Relaxed structures: InGa2AlO6

In InGa2AlO6, one In atom in 4 was replaced by Ge or Pb. All runs used one cell of 40 atoms, in which the atoms and the lattice relaxed.

Ge substituting for In in InGa2AlO6 (R3), 1 in 4, relaxed in PBEsol (VASP):
{"group": "R3", "cell": {"a": 10.134, "c": 13.623}, "sites": [["Al", "3a", 0, 0, 0.3495], ["Al", "9b", 0.166, 0.3342, 0.683], ["Ga", "3a", 0, 0, 0.1397], ["Ga", "3a", 0, 0, 0.6489], ["Ga", "9b", 0.0021, 0.5006, 0.6481], ["Ga", "9b", 0.167, 0.8321, 0.4728], ["Ge", "3a", 0, 0, 0.8596], ["In", "9b", 0.0003, 0.4998, 0.8624], ["O", "9b", 0.0044, 0.1589, 0.7482], ["O", "9b", 0.0048, 0.6768, 0.0783], ["O", "9b", 0.0053, 0.1759, 0.0804], ["O", "9b", 0.0311, 0.3464, 0.5882], ["O", "9b", 0.0322, 0.8454, 0.5877], ["O", "9b", 0.151, 0.1354, 0.2539], ["O", "9b", 0.1633, 0.6818, 0.5844], ["O", "9b", 0.1692, 0.4946, 0.08]]}

Pb substituting for In in InGa2AlO6 (R3), 1 in 4, spin-polarized, relaxed in PBEsol (VASP):
{"group": "R3", "cell": {"a": 10.214, "c": 13.682}, "sites": [["Al", "3a", 0, 0, 0.3482], ["Al", "9b", 0.0024, 0.5019, 0.3492], ["Ga", "3a", 0, 0, 0.1396], ["Ga", "3a", 0, 0, 0.6501], ["Ga", "9b", 0.0023, 0.5007, 0.139], ["Ga", "9b", 0.1677, 0.3374, 0.9828], ["In", "9b", 0.1664, 0.8323, 0.1962], ["O", "9b", 0.0008, 0.1631, 0.7436], ["O", "9b", 0.0017, 0.6602, 0.7473], ["O", "9b", 0.0051, 0.1746, 0.078], ["O", "9b", 0.0304, 0.8497, 0.587], ["O", "9b", 0.032, 0.3486, 0.5859], ["O", "9b", 0.1377, 0.6833, 0.588], ["O", "9b", 0.1477, 0.1355, 0.2536], ["O", "9b", 0.1712, 0.4946, 0.079], ["Pb", "3a", 0, 0, 0.873]]}
